Computed properties of Sr2YRuO6 (R-3)

Sr2YRuO6 was built from Sr2LaRuO6 (R-3; itself made from Ba2LaRuO6 by substitution) by replacing La by Y.

Method
VASP relaxed the cell in PBE, with PBE PAW potentials (O, Sr_sv, Y_sv, Ru_pv), a 520 eV cutoff, Gaussian smearing of 0.1 eV. That geometry also served for the hybrid HSE06@PBE (GPAW). A copy was also relaxed with the machine-learned potential MACE-MPA-0.

Computing times, on virtual CPUs of a shared server
Method | k-points | One run
PBE (VASP) | 6×6×6 | not given
HSE06@PBE (GPAW) | 3×3×3 | 4.6 min on 4 CPUs
MACE-MPA-0 | n/a | under 1 s on 1 CPU
One run is the wall time to compute the 10-atom cell from scratch, at fixed geometry with those k-points, plus any analysis of its bands, orbitals and charges, which differs between methods.

The HSE06@PBE k-mesh misses a band edge, which was reached by a step of 0.17 eV along the PBE bands. The spins were started parallel, and another order may lie lower.

Structure
The crystal is trigonal (R-3). Its primitive cell in extended XYZ format, in Å:
10
Lattice="2.9367 1.6955 4.6927 -2.9367 1.6955 4.6927 0 -3.391 4.6927" pbc="T T T"
O 1.555 0.445 5.912
O -0.392 -1.569 5.912
O -1.163 1.124 5.912
O -1.555 -0.445 8.166
O 1.163 -1.124 8.166
O 0.392 1.569 8.166
Sr 0 0 3.587
Sr 0 0 10.492
Ru 0 0 7.039
Y 0 0 0

Sr has 3 O at 2.55 Å; Y has 6 O at 2.23 Å; Ru has 6 O at 1.97 Å.

Properties
Property | Method and value
Band gap (eV) | PBE gives 0.24, HSE06@PBE gives 2.18
Formation energy (eV/atom) | PBE gives −2.473, MACE-MPA-0 gives −2.579
Spin moment per atom (μB) | PBE gives 0.30, HSE06@PBE gives 0.30
Volume per atom (Å³) | PBE gives 14.02, MACE-MPA-0 gives 14.18

The PBE gap is so narrow that the bands may be crossed or inverted.

Stability
At 0 K, MACE-MPA-0 finds it unstable against strain.